Relaxed structures: Ti2Co4Al3

One point defect at a time was put into Ti2Co4Al3: Al vacancy (14-fold site); Ti vacancy. The perfect cell has 36 atoms. Its lattice was held, and the atoms relaxed.

A neutral Al vacancy (14-fold site) in Ti2Co4Al3 (P-3m1), 36-atom cell, spin-polarized, relaxed in PBEsol:
{"group": "P3m1", "cell": {"a": 8.157, "c": 7.694}, "sites": [["Al", "1a", 0, 0, 0.5782], ["Al", "1c", "2/3", "1/3", 0.9927], ["Al", "3d", 0.0484, 0.5242, 0.5601], ["Al", "3d", 0.1656, 0.3312, 0.0049], ["Al", "3d", 0.3444, 0.1722, 0.4268], ["Co", "1a", 0, 0, 0.8981], ["Co", "1b", "1/3", "2/3", 0.119], ["Co", "1c", "2/3", "1/3", 0.3124], ["Co", "1c", "2/3", "1/3", 0.6547], ["Co", "3d", 0.0006, 0.5003, 0.8877], ["Co", "3d", 0.1628, 0.3256, 0.6835], ["Co", "3d", 0.168, 0.336, 0.3366], ["Co", "3d", 0.3346, 0.1673, 0.1065], ["Ti", "1a", 0, 0, 0.22], ["Ti", "1b", "1/3", "2/3", 0.802], ["Ti", "3d", 0.0025, 0.5013, 0.21], ["Ti", "3d", 0.3376, 0.1688, 0.784]]}

A neutral Al vacancy (14-fold site) in Ti2Co4Al3 (P-3m1), 36-atom cell, spin-polarized, relaxed in r2SCAN (doubtful):
{"group": "P3m1", "cell": {"a": 8.312, "c": 7.695}, "sites": [["Al", "1b", "1/3", "2/3", 0.0003], ["Al", "1c", "2/3", "1/3", 0.4209], ["Al", "3d", 0.0027, 0.5013, 0.5763], ["Al", "3d", 0.1572, 0.3144, 0.4312], ["Al", "3d", 0.3337, 0.1669, 0.9983], ["Co", "1a", 0, 0, 0.892], ["Co", "1b", "1/3", "2/3", 0.3563], ["Co", "1b", "1/3", "2/3", 0.6587], ["Co", "1c", "2/3", "1/3", 0.1057], ["Co", "3d", 0.0007, 0.5003, 0.8922], ["Co", "3d", 0.1664, 0.3327, 0.1106], ["Co", "3d", 0.3284, 0.1642, 0.6453], ["Co", "3d", 0.3388, 0.1694, 0.3409], ["Ti", "1a", 0, 0, 0.2142], ["Ti", "1c", "2/3", "1/3", 0.7852], ["Ti", "3d", 0.0028, 0.5014, 0.2123], ["Ti", "3d", 0.1636, 0.3273, 0.7894]]}

A neutral Ti vacancy in Ti2Co4Al3 (P-3m1), 36-atom cell, spin-polarized, relaxed in PBEsol:
{"group": "P3m1", "cell": {"a": 8.157, "c": 7.694}, "sites": [["Al", "1a", 0, 0, 0.9991], ["Al", "1b", "1/3", "2/3", 0.5783], ["Al", "1c", "2/3", "1/3", 0.4304], ["Al", "3d", 0.1659, 0.3317, 0.4249], ["Al", "3d", 0.3384, 0.1692, 0.5842], ["Al", "3d", 0.5038, 0.0076, 0.9931], ["Co", "1a", 0, 0, 0.3243], ["Co", "1a", 0, 0, 0.6703], ["Co", "1b", "1/3", "2/3", 0.8967], ["Co", "1c", "2/3", "1/3", 0.1114], ["Co", "3d", 0.0078, 0.5039, 0.6676], ["Co", "3d", 0.1675, 0.3351, 0.1075], ["Co", "3d", 0.3299, 0.1649, 0.8956], ["Co", "3d", 0.5002, 0.0003, 0.325], ["Ti", "1b", "1/3", "2/3", 0.2114], ["Ti", "3d", 0.1671, 0.3341, 0.7875], ["Ti", "3d", 0.3363, 0.1682, 0.2116]]}

A neutral Ti vacancy in Ti2Co4Al3 (P-3m1), 36-atom cell, spin-polarized, relaxed in r2SCAN (doubtful):
{"group": "P3m1", "cell": {"a": 8.312, "c": 7.695}, "sites": [["Al", "1a", 0, 0, 0.5675], ["Al", "1b", "1/3", "2/3", 0.9981], ["Al", "1c", "2/3", "1/3", 0.425], ["Al", "3d", 0.0004, 0.5002, 0.5769], ["Al", "3d", 0.1652, 0.3304, 0.4148], ["Al", "3d", 0.3252, 0.1626, 0.0079], ["Co", "1a", 0, 0, 0.8833], ["Co", "1b", "1/3", "2/3", 0.3462], ["Co", "1b", "1/3", "2/3", 0.6499], ["Co", "1c", "2/3", "1/3", 0.1096], ["Co", "3d", 0.1708, 0.3416, 0.1028], ["Co", "3d", 0.3328, 0.1664, 0.6559], ["Co", "3d", 0.3419, 0.171, 0.3545], ["Co", "3d", 0.5005, 0.001, 0.8924], ["Ti", "1c", "2/3", "1/3", 0.7928], ["Ti", "3d", 0.1648, 0.3296, 0.789], ["Ti", "3d", 0.5004, 0.0007, 0.2107]]}
